Computed properties of Y3O4I (P4/mmm)

This crystal was built from Bi3O4Br (P4/mmm) by replacing Br by I, then replacing Bi by Y.

Method
Structure relaxed by r2SCAN in our DFT code. Also run on that structure: the hybrid HSE06 (our DFT code). Relaxed separately: PBEsol (our DFT code) and the machine-learned potential MACE-MPA-0.

Computing times, on virtual CPUs of a shared AMD EPYC server
Method | k-points | One run
r2SCAN (our DFT code) | 10×10×4 | 55 s on 1 CPU
r2SCAN (VASP) | 10×10×4 | not given
PBEsol (our DFT code) | 10×10×4 | 26 s on 1 CPU
LAK (VASP) | 10×10×4 | not given
OFR2 (VASP) | 10×10×4 | not given
HSE06 (our DFT code) | 10×10×4 | 35 s on 8 CPUs
MACE-MPA-0 | n/a | under 1 s on 1 CPU
One run is the wall time to compute the 8-atom cell from scratch, at fixed geometry with those k-points, plus any analysis of its bands, orbitals and charges, which differs between methods.

A machine-learned potential finds that this structure, once disturbed, distorts and gains at least 9 meV per atom. Spin-orbit coupling is left out of the properties listed below, though the crystal holds I. The formation energy's elemental references include the I2 molecule.

Properties
Property | Method and value
Band gap (eV) | r2SCAN gives 2.23, HSE06 gives 2.96, PBEsol gives 1.67
Formation energy (eV/atom) | r2SCAN gives −3.469, PBEsol gives −3.258, MACE-MPA-0 gives −3.278
Volume per atom (Å³) | r2SCAN gives 18.04, PBEsol gives 17.47, MACE-MPA-0 gives 18.37
Bulk modulus (GPa) | PBEsol gives 68
Harmonic-mean electron mass (m_e) | r2SCAN gives 0.842, HSE06 gives 0.798, PBEsol gives 0.918
Harmonic-mean hole mass (m_e) | r2SCAN gives 1.17, HSE06 gives 1.12, PBEsol gives 1.14
Shear modulus (GPa) | PBEsol gives 28
Highest TO phonon at Γ (cm⁻¹) | PBEsol gives 547, MACE-MPA-0 gives 543

In r2SCAN the gap is direct; the valence edge is mainly O p.

Stability
At 0 K, PBEsol finds no imaginary vibration at the zone centre, though MACE-MPA-0 finds almost no stiffness against one strain.

Structure
Tetragonal, P4/mmm (No. 123), with a = 3.942 Å, c = 9.285 Å
O 4i (0, 1/2, 0.148)
I 1b (0, 0, 1/2)
Y 1a (0, 0, 0), 2h (1/2, 1/2, 0.244)